Relaxed structures: TiW2Mn

Films of TiW2Mn with (100) faces were cut to different thicknesses. Each has the bulk's composition, and bare surfaces. Indices refer to the conventional cell of the ordered crystal (P4/nmm). On the cubic axes of the simpler crystal in which Mn and W aren't told apart, (100) is of the type {110}. The in-plane lattice was held at the bulk's, and all atoms relaxed.

The (100) surface of TiW2Mn (P4/nmm), 4.3 Å film, spin-polarized, relaxed in r2SCAN (VASP) (doubtful):
8
Lattice="4.3439 0 0 0 6.1808 0 0 0 15.1591" pbc="T T F"
Ti 0 4.633 6.29
W 2.172 0.029 6.536
W 0 1.475 6.595
Mn 2.172 3.019 6.613
Mn 0 3.161 8.546
W 2.172 4.706 8.564
W 0 6.152 8.623
Ti 2.172 1.548 8.869

The (100) surface of TiW2Mn (P4/nmm), 4.3 Å film, spin-polarized, relaxed in PBEsol (GPAW):
8
Lattice="4.3202 0 0 0 6.1311 0 0 0 15.1591" pbc="T T F"
Ti 0 4.495 6.408
W 2.16 0.072 6.546
W 0 1.548 6.679
Mn 2.16 2.914 6.723
Mn 0 3.217 8.436
W 2.16 4.583 8.48
W 0 6.059 8.614
Ti 2.16 1.636 8.751

The (100) surface of TiW2Mn (P4/nmm), 6.5 Å film, relaxed in r2SCAN (VASP) (doubtful):
12
Lattice="4.3439 0 0 0 6.1808 0 0 0 17.3182" pbc="T T F"
Ti 0 4.516 6.417
W 2.172 0.04 6.476
W 0 1.604 6.607
Mn 2.172 3.048 6.686
Ti 2.172 1.641 8.659
Mn 0 3.104 8.659
W 2.172 4.61 8.659
W 0 6.166 8.659
Mn 2.172 3.048 10.633
W 0 1.604 10.711
W 2.172 0.04 10.843
Ti 0 4.516 10.902

The (100) surface of TiW2Mn (P4/nmm), 6.5 Å film, relaxed in PBEsol (GPAW) (doubtful):
12
Lattice="4.3202 0 0 0 6.1311 0 0 0 17.3182" pbc="T T F"
Ti 0 4.491 6.426
W 2.16 0.034 6.5
W 0 1.595 6.618
Mn 2.16 3.022 6.696
Ti 2.16 1.612 8.659
Mn 0 3.09 8.659
W 2.16 4.567 8.659
W 0 6.111 8.659
Mn 2.16 3.022 10.622
W 0 1.595 10.701
W 2.16 0.034 10.819
Ti 0 4.491 10.892

The (100) surface of TiW2Mn (P4/nmm), 8.6 Å film, relaxed in r2SCAN (VASP):
16
Lattice="4.3439 0 0 0 6.1808 0 0 0 19.4773" pbc="T T F"
W 2.172 0.021 6.449
Ti 0 4.484 6.434
W 0 1.561 6.61
Mn 2.172 3.015 6.697
Mn 0 3.095 8.649
W 2.172 4.597 8.598
W 0 6.172 8.641
Ti 2.172 1.654 8.68
W 2.172 0.009 10.836
Mn 2.172 3.086 10.828
Ti 0 4.526 10.798
W 0 1.583 10.879
Mn 0 3.166 12.78
W 2.172 4.62 12.867
Ti 2.172 1.697 13.043
W 0 6.16 13.028

The (100) surface of TiW2Mn (P4/nmm), 8.6 Å film, relaxed in PBEsol (GPAW):
16
Lattice="4.3202 0 0 0 6.1311 0 0 0 19.4773" pbc="T T F"
W 2.16 0.016 6.484
Ti 0 4.467 6.453
W 0 1.564 6.621
Mn 2.16 2.997 6.713
W 2.16 4.557 8.613
W 0 6.124 8.65
Ti 2.16 1.626 8.682
Mn 0 3.075 8.656
W 2.16 0.007 10.828
Mn 2.16 3.056 10.821
Ti 0 4.505 10.796
W 0 1.574 10.864
Mn 0 3.134 12.764
W 2.16 4.567 12.857
Ti 2.16 1.664 13.024
W 0 6.115 12.993
